Relaxed structures: Sc2ZrN3

The outermost plane of Sc on both faces of a (001) film of Sc2ZrN3 was replaced by Al, Y or In. The film has 12 atoms in its cell. They relaxed, at the in-plane lattice that an earlier step gave it.

A (001) film of Sc2ZrN3, about 10 Å thick ({110} on the underlying cubic axes), relaxed in PBEsol:
12
Lattice="4.4878 0 0 0 3.1788 0 0 0 20.9653" pbc="T T F"
Sc 0 0 6.645
N 2.244 0 6.613
N 0 1.589 8.028
Zr 2.244 1.589 8.037
Sc 0 0 9.735
N 2.244 0 9.708
Sc 2.244 1.589 11.231
N 0 1.589 11.258
Zr 0 0 12.928
N 2.244 0 12.937
Sc 2.244 1.589 14.321
N 0 1.589 14.353

A (001) film of Sc2ZrN3, about 10 Å thick ({110} on the underlying cubic axes), relaxed in r2SCAN:
12
Lattice="4.4878 0 0 0 3.1788 0 0 0 20.9653" pbc="T T F"
Sc 0 0 6.597
N 2.244 0 6.58
N 0 1.589 8
Zr 2.244 1.589 8.006
Sc 0 0 9.728
N 2.244 0 9.7
Sc 2.244 1.589 11.237
N 0 1.589 11.266
Zr 0 0 12.959
N 2.244 0 12.965
N 0 1.589 14.386
Sc 2.244 1.589 14.368

A (001) film of Sc2ZrN3, about 10 Å thick ({110} on the underlying cubic axes), with Al for the outermost Sc, relaxed in PBEsol:
12
Lattice="4.4878 0 0 0 3.1788 0 0 0 20.7407" pbc="T T F"
Al 0 0 6.642
N 2.244 0 6.552
N 0 1.589 7.828
Zr 2.244 1.589 7.907
Sc 0 0 9.649
N 2.244 0 9.612
N 0 1.589 11.129
Sc 2.244 1.589 11.092
Zr 0 0 12.834
N 2.244 0 12.913
Al 2.244 1.589 14.099
N 0 1.589 14.188

A (001) film of Sc2ZrN3, about 10 Å thick ({110} on the underlying cubic axes), with Al for the outermost Sc, relaxed in r2SCAN:
12
Lattice="4.4878 0 0 0 3.1788 0 0 0 20.7407" pbc="T T F"
N 2.244 0 6.528
Al 0 0 6.594
N 0 1.589 7.79
Zr 2.244 1.589 7.869
Sc 0 0 9.644
N 2.244 0 9.606
N 0 1.589 11.135
Sc 2.244 1.589 11.097
Zr 0 0 12.872
N 2.244 0 12.951
Al 2.244 1.589 14.146
N 0 1.589 14.213

A (001) film of Sc2ZrN3, about 10 Å thick ({110} on the underlying cubic axes), with Y for the outermost Sc, relaxed in PBEsol:
12
Lattice="4.4878 0 0 0 3.1788 0 0 0 20.7407" pbc="T T F"
Y 0 0 6.255
N 2.244 0 6.537
N 0 1.589 7.932
Zr 2.244 1.589 7.953
Sc 0 0 9.589
N 2.244 0 9.598
N 0 1.589 11.142
Sc 2.244 1.589 11.152
Zr 0 0 12.788
N 2.244 0 12.809
N 0 1.589 14.203
Y 2.244 1.589 14.486

A (001) film of Sc2ZrN3, about 10 Å thick ({110} on the underlying cubic axes), with Y for the outermost Sc, relaxed in r2SCAN:
12
Lattice="4.4878 0 0 0 3.1788 0 0 0 20.7407" pbc="T T F"
Y 0 0 6.141
N 2.244 0 6.513
N 0 1.589 7.928
Zr 2.244 1.589 7.917
Sc 0 0 9.57
N 2.244 0 9.581
N 0 1.589 11.16
Sc 2.244 1.589 11.171
Zr 0 0 12.824
N 2.244 0 12.813
N 0 1.589 14.228
Y 2.244 1.589 14.599

A (001) film of Sc2ZrN3, about 10 Å thick ({110} on the underlying cubic axes), with In for the outermost Sc, relaxed in PBEsol:
12
Lattice="4.4878 0 0 0 3.1788 0 0 0 20.7407" pbc="T T F"
In 0 0 6.087
N 2.244 0 6.508
Zr 2.244 1.589 7.88
N 0 1.589 8.054
Sc 0 0 9.578
N 2.244 0 9.58
N 0 1.589 11.161
Sc 2.244 1.589 11.163
N 2.244 0 12.687
Zr 0 0 12.861
N 0 1.589 14.233
In 2.244 1.589 14.654

A (001) film of Sc2ZrN3, about 10 Å thick ({110} on the underlying cubic axes), with In for the outermost Sc, relaxed in r2SCAN:
12
Lattice="4.4878 0 0 0 3.1788 0 0 0 20.7407" pbc="T T F"
In 0 0 6.029
N 2.244 0 6.487
Zr 2.244 1.589 7.85
N 0 1.589 8.023
Sc 0 0 9.57
N 2.244 0 9.576
N 0 1.589 11.165
Sc 2.244 1.589 11.171
N 2.244 0 12.718
Zr 0 0 12.891
N 0 1.589 14.253
In 2.244 1.589 14.711
